Relaxed structures: PdCoO2

In PdCoO2, one Pd atom in 7 was replaced by Ca or Rh. All runs used one cell of 28 atoms, in which the atoms and the lattice relaxed.

Ca substituting for Pd in PdCoO2 (R-3m), 1 in 7, relaxed in r2SCAN (our DFT code):
{"group": "R-3", "cell": {"a": 7.526, "c": 17.971}, "sites": [["Ca", "3a", 0, 0, 0], ["Co", "3b", 0, 0, 0.5], ["Co", "18f", 0.0478, 0.8095, 0.1687], ["O", "6c", 0, 0, 0.1193], ["O", "18f", 0.0479, 0.8072, 0.7784], ["O", "18f", 0.0494, 0.8108, 0.5535], ["Pd", "18f", 0.0427, 0.8079, 0.6661]]}

Ca substituting for Pd in PdCoO2 (R-3m), 1 in 7, relaxed in PBEsol (our DFT code):
{"group": "R-3", "cell": {"a": 7.504, "c": 17.826}, "sites": [["Ca", "3a", 0, 0, 0], ["Co", "3b", 0, 0, 0.5], ["Co", "18f", 0.0477, 0.8094, 0.1687], ["O", "6c", 0, 0, 0.1199], ["O", "18f", 0.0479, 0.8073, 0.7784], ["O", "18f", 0.0494, 0.8109, 0.5534], ["Pd", "18f", 0.0428, 0.8085, 0.666]]}

Ca substituting for Pd in PdCoO2 (R-3m), 1 in 7, relaxed in r2SCAN+SOC (our DFT code):
{"group": "R-3", "cell": {"a": 7.526, "c": 17.973}, "sites": [["Ca", "3b", 0, 0, 0.5], ["Co", "3a", 0, 0, 0], ["Co", "18f", 0.0478, 0.2383, 0.6687], ["O", "6c", 0, 0, 0.3807], ["O", "18f", 0.0479, 0.2407, 0.2784], ["O", "18f", 0.0494, 0.2386, 0.0535], ["Pd", "18f", 0.0427, 0.2348, 0.1661]]}

Ca substituting for Pd in PdCoO2 (R-3m), 1 in 7, relaxed in HSE06 (our DFT code):
{"group": "R-3", "cell": {"a": 7.528, "c": 17.843}, "sites": [["Ca", "3b", 0, 0, 0.5], ["Co", "3a", 0, 0, 0], ["Co", "18f", 0.0478, 0.2384, 0.6687], ["O", "6c", 0, 0, 0.3804], ["O", "18f", 0.048, 0.2409, 0.2784], ["O", "18f", 0.0495, 0.2385, 0.0536], ["Pd", "18f", 0.0429, 0.235, 0.1661]]}

Ca substituting for Pd in PdCoO2 (R-3m), 1 in 7, relaxed in LDA (SIESTA):
{"group": "R-3", "cell": {"a": 7.415, "c": 17.759}, "sites": [["Ca", "3a", 0, 0, 0], ["Co", "3b", 0, 0, 0.5], ["Co", "18f", 0.0478, 0.8091, 0.1687], ["O", "6c", 0, 0, 0.1198], ["O", "18f", 0.048, 0.8072, 0.7781], ["O", "18f", 0.0495, 0.811, 0.5537], ["Pd", "18f", 0.0426, 0.8086, 0.6661]]}

Rh substituting for Pd in PdCoO2 (R-3m), 1 in 7, relaxed in r2SCAN (our DFT code):
{"group": "R-3", "cell": {"a": 7.46, "c": 17.754}, "sites": [["Co", "3a", 0, 0, 0], ["Co", "18f", 0.0474, 0.2376, 0.6668], ["O", "6c", 0, 0, 0.3876], ["O", "18f", 0.0479, 0.2389, 0.279], ["O", "18f", 0.0485, 0.2388, 0.0541], ["Pd", "18f", 0.0492, 0.2413, 0.1666], ["Rh", "3b", 0, 0, 0.5]]}

Rh substituting for Pd in PdCoO2 (R-3m), 1 in 7, relaxed in PBEsol (our DFT code):
{"group": "R-3", "cell": {"a": 7.432, "c": 17.624}, "sites": [["Co", "3b", 0, 0, 0.5], ["Co", "18f", 0.0474, 0.81, 0.1667], ["O", "6c", 0, 0, 0.1116], ["O", "18f", 0.0479, 0.8092, 0.7791], ["O", "18f", 0.0484, 0.8097, 0.5541], ["Pd", "18f", 0.0493, 0.8084, 0.6666], ["Rh", "3a", 0, 0, 0]]}

Rh substituting for Pd in PdCoO2 (R-3m), 1 in 7, relaxed in r2SCAN+SOC (our DFT code):
{"group": "R-3", "cell": {"a": 7.46, "c": 17.758}, "sites": [["Co", "3b", 0, 0, 0.5], ["Co", "18f", 0.0474, 0.8099, 0.1668], ["O", "6c", 0, 0, 0.1124], ["O", "18f", 0.0479, 0.809, 0.779], ["O", "18f", 0.0485, 0.8098, 0.5541], ["Pd", "18f", 0.0491, 0.8078, 0.6666], ["Rh", "3a", 0, 0, 0]]}

Rh substituting for Pd in PdCoO2 (R-3m), 1 in 7, relaxed in HSE06 (our DFT code):
{"group": "R-3", "cell": {"a": 7.463, "c": 17.628}, "sites": [["Co", "3b", 0, 0, 0.5], ["Co", "18f", 0.0474, 0.8099, 0.167], ["O", "6c", 0, 0, 0.1134], ["O", "18f", 0.0481, 0.8086, 0.7789], ["O", "18f", 0.0487, 0.8098, 0.5541], ["Pd", "18f", 0.0489, 0.807, 0.6665], ["Rh", "3a", 0, 0, 0]]}

Rh substituting for Pd in PdCoO2 (R-3m), 1 in 7, relaxed in LDA (SIESTA):
{"group": "R-3", "cell": {"a": 7.342, "c": 17.574}, "sites": [["Co", "3b", 0, 0, 0.5], ["Co", "18f", 0.0474, 0.8101, "1/6"], ["O", "6c", 0, 0, 0.111], ["O", "18f", 0.0479, 0.8094, 0.7789], ["O", "18f", 0.0482, 0.8096, 0.5544], ["Pd", "18f", 0.0492, 0.8087, 0.6666], ["Rh", "3a", 0, 0, 0]]}
